Relaxed structures: NbRh2Al3

In NbRh2Al3, one Al atom in 12 (8-fold site) was replaced by Zn, Sn or Hg. All runs used one cell of 24 atoms, in which the atoms and the lattice relaxed.

NbRh2Al3 (P4/mmm), relaxed in PBEsol:
{"group": "P4/mmm", "cell": {"a": 2.942, "c": 9.85}, "sites": [["Al", "1d", 0.5, 0.5, 0.5], ["Al", "2h", 0.5, 0.5, 0.1959], ["Nb", "1a", 0, 0, 0], ["Rh", "2g", 0, 0, 0.3467]]}

NbRh2Al3 (P4/mmm), relaxed in HSE06:
{"group": "P4/mmm", "cell": {"a": 2.941, "c": 9.866}, "sites": [["Al", "1d", 0.5, 0.5, 0.5], ["Al", "2h", 0.5, 0.5, 0.197], ["Nb", "1a", 0, 0, 0], ["Rh", "2g", 0, 0, 0.3475]]}

NbRh2Al3 (P4/mmm), relaxed in HISS:
{"group": "P4/mmm", "cell": {"a": 2.932, "c": 9.839}, "sites": [["Al", "1d", 0.5, 0.5, 0.5], ["Al", "2h", 0.5, 0.5, 0.1974], ["Nb", "1a", 0, 0, 0], ["Rh", "2g", 0, 0, 0.3478]]}

Zn substituting for Al (8-fold site) in NbRh2Al3 (P4/mmm), 1 in 12, relaxed in r2SCAN:
{"group": "I4/mmm", "cell": {"a": 5.91, "c": 19.718}, "sites": [["Al", "2a", 0, 0, 0], ["Al", "4c", 0, 0.5, 0], ["Al", "4e", 0, 0, 0.1507], ["Al", "4e", 0, 0, 0.3494], ["Al", "8g", 0, 0.5, 0.1511], ["Nb", "8f", 0.25, 0.25, 0.25], ["Rh", "16m", 0.2488, 0.2488, 0.0771], ["Zn", "2b", 0, 0, 0.5]]}

Zn substituting for Al (8-fold site) in NbRh2Al3 (P4/mmm), 1 in 12, relaxed in PBEsol:
{"group": "I4/mmm", "cell": {"a": 5.892, "c": 19.635}, "sites": [["Al", "2a", 0, 0, 0], ["Al", "4c", 0, 0.5, 0], ["Al", "4e", 0, 0, 0.1514], ["Al", "4e", 0, 0, 0.3488], ["Al", "8g", 0, 0.5, 0.1518], ["Nb", "8f", 0.25, 0.25, 0.25], ["Rh", "16m", 0.2489, 0.2489, 0.0773], ["Zn", "2b", 0, 0, 0.5]]}

Zn substituting for Al (8-fold site) in NbRh2Al3 (P4/mmm), 1 in 12, relaxed in HSE06:
{"group": "I4/mmm", "cell": {"a": 5.893, "c": 19.678}, "sites": [["Al", "2a", 0, 0, 0], ["Al", "4c", 0, 0.5, 0], ["Al", "4e", 0, 0, 0.1509], ["Al", "4e", 0, 0, 0.3496], ["Al", "8g", 0, 0.5, 0.1511], ["Nb", "8f", 0.25, 0.25, 0.25], ["Rh", "16m", 0.2482, 0.2482, 0.0772], ["Zn", "2b", 0, 0, 0.5]]}

Zn substituting for Al (8-fold site) in NbRh2Al3 (P4/mmm), 1 in 12, relaxed in HISS:
{"group": "I4/mmm", "cell": {"a": 5.873, "c": 19.636}, "sites": [["Al", "2a", 0, 0, 0], ["Al", "4c", 0, 0.5, 0], ["Al", "4e", 0, 0, 0.1506], ["Al", "4e", 0, 0, 0.3498], ["Al", "8g", 0, 0.5, 0.1508], ["Nb", "8f", 0.25, 0.25, 0.25], ["Rh", "16m", 0.2482, 0.2482, 0.0771], ["Zn", "2b", 0, 0, 0.5]]}

Sn substituting for Al (8-fold site) in NbRh2Al3 (P4/mmm), 1 in 12, relaxed in r2SCAN:
{"group": "I4/mmm", "cell": {"a": 5.94, "c": 19.97}, "sites": [["Al", "2a", 0, 0, 0], ["Al", "4c", 0, 0.5, 0], ["Al", "4e", 0, 0, 0.1534], ["Al", "4e", 0, 0, 0.3464], ["Al", "8g", 0, 0.5, 0.1526], ["Nb", "8f", 0.25, 0.25, 0.25], ["Rh", "16m", 0.2466, 0.2466, 0.0785], ["Sn", "2b", 0, 0, 0.5]]}

Sn substituting for Al (8-fold site) in NbRh2Al3 (P4/mmm), 1 in 12, relaxed in PBEsol:
{"group": "I4/mmm", "cell": {"a": 5.92, "c": 19.904}, "sites": [["Al", "2a", 0, 0, 0], ["Al", "4c", 0, 0.5, 0], ["Al", "4e", 0, 0, 0.1541], ["Al", "4e", 0, 0, 0.3458], ["Al", "8g", 0, 0.5, 0.1533], ["Nb", "8f", 0.25, 0.25, 0.25], ["Rh", "16m", 0.2466, 0.2466, 0.0788], ["Sn", "2b", 0, 0, 0.5]]}

Sn substituting for Al (8-fold site) in NbRh2Al3 (P4/mmm), 1 in 12, relaxed in HSE06:
{"group": "I4/mmm", "cell": {"a": 5.923, "c": 19.91}, "sites": [["Al", "2a", 0, 0, 0], ["Al", "4c", 0, 0.5, 0], ["Al", "4e", 0, 0, 0.1534], ["Al", "4e", 0, 0, 0.3462], ["Al", "8g", 0, 0.5, 0.1528], ["Nb", "8f", 0.25, 0.25, 0.25], ["Rh", "16m", 0.2467, 0.2467, 0.0783], ["Sn", "2b", 0, 0, 0.5]]}

Sn substituting for Al (8-fold site) in NbRh2Al3 (P4/mmm), 1 in 12, relaxed in HISS:
{"group": "I4/mmm", "cell": {"a": 5.905, "c": 19.86}, "sites": [["Al", "2a", 0, 0, 0], ["Al", "4c", 0, 0.5, 0], ["Al", "4e", 0, 0, 0.1532], ["Al", "4e", 0, 0, 0.3463], ["Al", "8g", 0, 0.5, 0.1526], ["Nb", "8f", 0.25, 0.25, 0.25], ["Rh", "16m", 0.2468, 0.2468, 0.078], ["Sn", "2b", 0, 0, 0.5]]}

Hg substituting for Al (8-fold site) in NbRh2Al3 (P4/mmm), 1 in 12, relaxed in r2SCAN:
{"group": "I4/mmm", "cell": {"a": 5.951, "c": 19.924}, "sites": [["Al", "2a", 0, 0, 0], ["Al", "4c", 0, 0.5, 0], ["Al", "4e", 0, 0, 0.1529], ["Al", "4e", 0, 0, 0.3482], ["Al", "8g", 0, 0.5, 0.1522], ["Hg", "2b", 0, 0, 0.5], ["Nb", "8f", 0.25, 0.25, 0.25], ["Rh", "16m", 0.2439, 0.2439, 0.0802]]}

Hg substituting for Al (8-fold site) in NbRh2Al3 (P4/mmm), 1 in 12, relaxed in PBEsol:
{"group": "I4/mmm", "cell": {"a": 5.93, "c": 19.85}, "sites": [["Al", "2a", 0, 0, 0], ["Al", "4c", 0, 0.5, 0], ["Al", "4e", 0, 0, 0.1537], ["Al", "4e", 0, 0, 0.3477], ["Al", "8g", 0, 0.5, 0.1529], ["Hg", "2b", 0, 0, 0.5], ["Nb", "8f", 0.25, 0.25, 0.25], ["Rh", "16m", 0.244, 0.244, 0.0805]]}

Hg substituting for Al (8-fold site) in NbRh2Al3 (P4/mmm), 1 in 12, relaxed in HSE06:
{"group": "I4/mmm", "cell": {"a": 5.934, "c": 19.869}, "sites": [["Al", "2a", 0, 0, 0], ["Al", "4c", 0, 0.5, 0], ["Al", "4e", 0, 0, 0.153], ["Al", "4e", 0, 0, 0.3484], ["Al", "8g", 0, 0.5, 0.1522], ["Hg", "2b", 0, 0, 0.5], ["Nb", "8f", 0.25, 0.25, 0.25], ["Rh", "16m", 0.2435, 0.2435, 0.0802]]}

Hg substituting for Al (8-fold site) in NbRh2Al3 (P4/mmm), 1 in 12, relaxed in HISS:
{"group": "I4/mmm", "cell": {"a": 5.916, "c": 19.821}, "sites": [["Al", "2a", 0, 0, 0], ["Al", "4c", 0, 0.5, 0], ["Al", "4e", 0, 0, 0.1527], ["Al", "4e", 0, 0, 0.3486], ["Al", "8g", 0, 0.5, 0.152], ["Hg", "2b", 0, 0, 0.5], ["Nb", "8f", 0.25, 0.25, 0.25], ["Rh", "16m", 0.2434, 0.2434, 0.0801]]}
